Relaxed structures: InAu2Sb

In InAu2Sb, every In atom was replaced by Ga or Tl. Each began in the structure of InAu2Sb, and the atoms and the lattice relaxed within its symmetry.

InAu2Sb (R-3m), relaxed in BEEF-vdW (VASP):
{"group": "R-3m", "cell": {"a": 4.289, "c": 18.57}, "sites": [["Au", "6c", 0, 0, 0.2486], ["In", "3a", 0, 0, 0], ["Sb", "3b", 0, 0, 0.5]]}

GaAu2Sb (R-3m), unstable to distortion according to a learned potential, relaxed in PBEsol (VASP):
{"group": "R-3m", "cell": {"a": 4.083, "c": 16.838}, "sites": [["Au", "6c", 0, 0, 0.2634], ["Ga", "3a", 0, 0, 0], ["Sb", "3b", 0, 0, 0.5]]}

GaAu2Sb (R-3m), unstable to distortion according to a learned potential, relaxed in BEEF-vdW (VASP):
{"group": "R-3m", "cell": {"a": 4.177, "c": 17.723}, "sites": [["Au", "6c", 0, 0, 0.2603], ["Ga", "3a", 0, 0, 0], ["Sb", "3b", 0, 0, 0.5]]}

TlAu2Sb (R-3m), relaxed in PBEsol (VASP):
{"group": "R-3m", "cell": {"a": 4.188, "c": 18.386}, "sites": [["Au", "6c", 0, 0, 0.2441], ["Sb", "3b", 0, 0, 0.5], ["Tl", "3a", 0, 0, 0]]}

TlAu2Sb (R-3m), relaxed in BEEF-vdW (VASP):
{"group": "R-3m", "cell": {"a": 4.361, "c": 19.518}, "sites": [["Au", "6c", 0, 0, 0.2374], ["Sb", "3b", 0, 0, 0.5], ["Tl", "3a", 0, 0, 0]]}
